Computed properties of Ca4Mg (I4/m)

The starting structure is a calculated one from the Alexandria database (agm003193375).

Our DFT code relaxed the cell in r2SCAN, with our DFT code's soft PAW datasets, plane waves to 500 eV, Gaussian smearing of 0.1 eV. That geometry also served for the hybrid HSE06 (our DFT code). A copy was also relaxed with PBEsol (our DFT code) and the machine-learned potential PET-OMat-S.

Computing times, on virtual CPUs of a shared AMD EPYC server
Method | k-points | One run
r2SCAN (our DFT code) | 10×10×10 | 83 s on 1 CPU
r2SCAN (VASP) | 10×10×10 | not given
PBEsol (our DFT code) | 10×10×10 | 50 s on 1 CPU
MVS (VASP) | 10×10×10 | not given
r2SCAN+rVV10 (our DFT code) | 10×10×10 | 44 s on 1 CPU
HSE06 (our DFT code) | 10×10×10 | 39 s on 16 CPUs
PET-OMat-S | n/a | under 1 s on 1 CPU
One run is the wall time to compute the 5-atom cell from scratch, at fixed geometry with those k-points, plus any analysis of its bands, orbitals and charges, which differs between methods.

HSE06 tends to make a metal's bands too wide and its moments too large, so a GGA is often nearer to measurement. The density of states is a broadened average over interpolated bands, and can be 20% or more from the value at the Fermi level itself.

Tetragonal, I4/m (No. 87), with a = 9.757 Å, c = 4.062 Å
Mg 2a (0, 0, 0)
Ca 8h (0.226, 0.420, 0)

Formation energy (eV/atom): r2SCAN gives −0.014, PBEsol gives −0.017, PET-OMat-S gives −0.010
Volume per atom (Å³): r2SCAN gives 38.67, PBEsol gives 36.76, PET-OMat-S gives 38.04
Bulk modulus (GPa): PBEsol gives 20
Density of states at E_F (states/eV per atom): r2SCAN gives 1.08, HSE06 gives 0.88, PBEsol gives 1.21
Shear modulus (GPa): PBEsol gives 8
Debye temperature from elasticity (K): PBEsol gives 213
Highest phonon at Γ (cm⁻¹): PBEsol gives 183, PET-OMat-S gives 174

It has no band gap in r2SCAN. It has none in HSE06 either.

At 0 K, PBEsol finds no imaginary vibration at the zone centre, though PET-OMat-S finds almost no stiffness against one strain.